Orthorhombic ZrV2CN2 from first principles

ZrV2CN2 was modelled from ZrNb2CN2 (Imm2; itself made from NbN by substitution) by replacing Nb by V.

Our DFT code relaxed the cell in r2SCAN, with our DFT code's soft PAW datasets, plane waves to 500 eV, Gaussian smearing of 0.1 eV. A copy was also relaxed with PBEsol (our DFT code).

Computing times, on virtual CPUs of a shared AMD EPYC server
Method | k-points | One run
r2SCAN (our DFT code) | 13×13×13 | 2.7 min on 1 CPU
PBEsol (our DFT code) | 13×13×13 | 95 s on 1 CPU
r2SCAN+rVV10 (our DFT code) | 13×13×13 | 76 s on 1 CPU
HSE06 (our DFT code) | 11×11×11 | 68 s on 8 CPUs
RPA@r2SCAN (VASP) | n/a | not given
PBEsol+DMFT (w2dynamics) | 12×12×12 | not given
One run is the wall time to compute the 6-atom cell from scratch, at fixed geometry with those k-points, plus any analysis of its bands, orbitals and charges, which differs between methods. The RPA's time for a cell covers about twenty starts of its program, on the primitive cell and several k-meshes, which count as one run. DMFT's k-points and times are for primitive cells, which can have fewer atoms, and one run covers its bands and all the iterations of its loop.

The formation energy's elemental references include diamond-cubic C. The plasma energy is the unscreened one, from the bands' slopes on the Fermi surface, which was sampled on a fine grid of its own, and not on the k-mesh. It is not the plasmon's energy, which is shifted by transitions between bands. Among metals that have been measured, Drude fits to optical data mostly come within 10% of such values for simple and noble metals. They are up to about 40% lower for transition metals and their compounds, and lower still for strongly correlated ones. The mean over directions is a root mean square. The product ρλ of resistivity and mean free path follows from the Fermi surface alone, which was sampled on a fine grid of its own, and not on the k-mesh. It assumes one mean free path λ for all electrons, and gives neither ρ nor λ by itself. The smaller it is, the less resistivity a thin film's or wire's surfaces add. As a guide to real films it is rough: among metals that have been measured, fits to resistivity against thickness match it for some, and are larger for most, at times tenfold. The mean over directions is a harmonic one.

The crystal is orthorhombic (Imm2). Its primitive cell in extended XYZ format, in Å:
6
Lattice="-3.044 0 0 0 4.2716 0 1.522 -2.1358 -4.6502" pbc="T T T"
C -1.522 2.136 -4.547
N 0 0 -3.187
N -1.522 2.136 -1.543
Zr -1.522 0 -1.544
V -1.522 0 -4.55
V 0 2.136 -3.229

Formation energy (eV/atom): r2SCAN gives −1.117, PBEsol gives −1.084
Volume per atom (Å³): r2SCAN gives 10.08, PBEsol gives 9.85
Drude plasma energy (mean over directions), in eV: r2SCAN gives 4.66, PBEsol gives 4.77
Resistivity times mean free path, ρλ (mean over directions), in 10⁻¹⁶ Ω m²: r2SCAN gives 9.27, PBEsol gives 8.80

It has no band gap in r2SCAN, and the states at the Fermi level are mainly V d. It has none in HSE06 either. Dynamical mean-field theory (PBEsol+DMFT in w2dynamics; U = 5.8 eV and J = 0.64 eV on V d; a static U of 6 eV on N p) describes the paramagnet at 600 K. Such results depend on U and J, and some true Mott insulators stay metals. The paramagnet is a Fermi liquid. It has a mass enhancement of 1.5 and no large unscreened d moment.

At 0 K, PBEsol finds an imaginary vibration in a supercell of 384 atoms, which may only come from too few k-points. The RPA's numerical error is about 5 meV per atom in a crystal with a clear gap and 15 in one without, or at times three times that, so it doesn't resolve smaller differences. In RPA@r2SCAN (VASP), at the r2SCAN geometry, this crystal's formation energy from the elements is −1.030 eV/atom.